Computed properties of Fe3Co2Ni (P3m1)

The starting structure is that of Co (Fm-3m), with 1/2 of the Co replaced by Fe and 1/6 of the Co replaced by Ni in one ordered arrangement.

PBEsol: plane-wave DFT (our DFT code), gave the structure
HSE06: hybrid DFT (our DFT code), at the PBEsol geometry
PET-OMat-S: machine-learned potential, relaxed for itself

Computing times, on virtual CPUs of a shared AMD EPYC server
Method | k-points | One run
PBEsol (our DFT code) | 17×17×3 | 92 s on 1 CPU
r2SCAN (our DFT code) | 17×17×3 | 79 s on 1 CPU
HSE06 (our DFT code) | 16×16×3 | 78 s on 12 CPUs
HISS (our DFT code) | 16×16×3 | 2.7 min on 12 CPUs
PET-OMat-S | n/a | under 1 s on 1 CPU
One run is the wall time to compute the 6-atom cell from scratch, at fixed geometry with those k-points, plus any analysis of its bands, orbitals and charges, which differs between methods.

HSE06 tends to make a metal's bands too wide and its moments too large, so a GGA is often nearer to measurement. The density of states is a broadened average over interpolated bands, and can be 20% or more from the value at the Fermi level itself. Bulk Fe3Co2Ni was computed with parallel spins. At its relaxed geometry under PBEsol, the lower of two antiparallel starts ends about 15 meV per magnetic atom lower, so the moment, gap and stability given are not the ground state's.

Trigonal, P3m1 (No. 156), with a = 2.442 Å, c = 12.029 Å
Fe 1b (1/3, 2/3, 0.6655), 1a (0, 0, 0.5021), 1b (1/3, 2/3, 0.1675)
Co 1c (2/3, 1/3, 0.8295), 1c (2/3, 1/3, 0.3371)
Ni 1a (0, 0, 0.9983)

Property | Method and value
Formation energy (eV/atom) | PBEsol gives 0.066, PET-OMat-S gives 0.051
Spin moment per atom (μB) | PBEsol gives 1.28, HSE06 gives 2.24
Volume per atom (Å³) | PBEsol gives 10.35, PET-OMat-S gives 10.92
Bulk modulus (GPa) | PBEsol gives 168, PET-OMat-S gives 133
Density of states at E_F (states/eV per atom) | PBEsol gives 1.47, HSE06 gives 0.53
Shear modulus (GPa) | PBEsol gives 114, PET-OMat-S gives 68

It has no band gap in PBEsol, and the states at the Fermi level are mainly Fe d and Co d. It has none in HSE06 or HISS either. In VASP, PBEsol gives a bulk modulus of 149 GPa.

At 0 K, PBEsol finds no imaginary vibration at the zone centre, though r2SCAN in our DFT code finds a vibration that is very soft or unstable. In PBEsol it is unstable against its elements.